Triclinic CoAu4 from first principles

This crystal was derived from CoCu4 (I4/m; itself made from Cu by substitution) by replacing Cu by Au.

Method
We optimised the atoms and lattice with plane-wave PBEsol in our DFT code, keeping the symmetry. We then ran PBE (VASP) on the result. For comparison we relaxed it with the machine-learned potential PET-OMat-S.

Computing times, on virtual CPUs of a shared Intel Xeon (Granite Rapids) server
Method | k-points | One run
PBEsol (our DFT code) | 8×8×5 | 1.8 min on 16 CPUs
PBE (VASP) | 8×8×5 | not given
PET-OMat-S | n/a | under 1 s on 1 CPU
One run is the wall time to compute the 10-atom cell from scratch, at fixed geometry with those k-points, plus any analysis of its bands, orbitals and charges, which differs between methods.

To within 0.02 Å, the relaxed crystal has the higher symmetry I4/m. In a test of crystals so near a higher symmetry, about one in twenty had stopped over 1 meV per atom short of its minimum. The density of states is a broadened average over interpolated bands, and can be 20% or more from the value at the Fermi level itself. Bulk CoAu4 was computed with one antiparallel order, which can lower its symmetry. At its relaxed geometry under PBEsol, the parallel order ends about 45 meV per magnetic atom higher, and no other order was tried.

Properties
Property | Method and value
Formation energy (eV/atom) | PBEsol gives 0.157, PET-OMat-S gives 0.136
Volume per atom (Å³) | PBEsol gives 15.87, PET-OMat-S gives 16.79
Bulk modulus (GPa) | PET-OMat-S gives 136
Density of states within 0.4 eV of E_F (states/eV per atom) | PBEsol gives 0.84, PBE gives 0.77

It has no band gap in PBEsol, and the states at the Fermi level are mainly Co d. The force field EAM disagrees on the bulk modulus, giving 178 GPa. r2SCAN in our DFT code has no result, as it didn't converge within the allowed steps.

Experiment
A sample of this composition has been made, with a cell that fits Fm-3m (Tolmachev et al., 2020).

Stability
At 0 K, PET-OMat-S finds no imaginary vibration in a supercell of 80 atoms. In PBEsol it is unstable against its elements.

Structure
data_CoAu4
_symmetry_space_group_name_H-M 'P-1'
_symmetry_Int_Tables_number 2
_cell_length_a 3.935
_cell_length_b 4.896
_cell_length_c 4.902
_cell_angle_alpha 80.69
_cell_angle_beta 66.44
_cell_angle_gamma 66.43
loop_
_atom_site_label
_atom_site_fract_x
_atom_site_fract_y
_atom_site_fract_z
Co1 0 0 0
Au1 0.2047 0.1924 0.3969
Au2 0.6021 0.6039 0.1919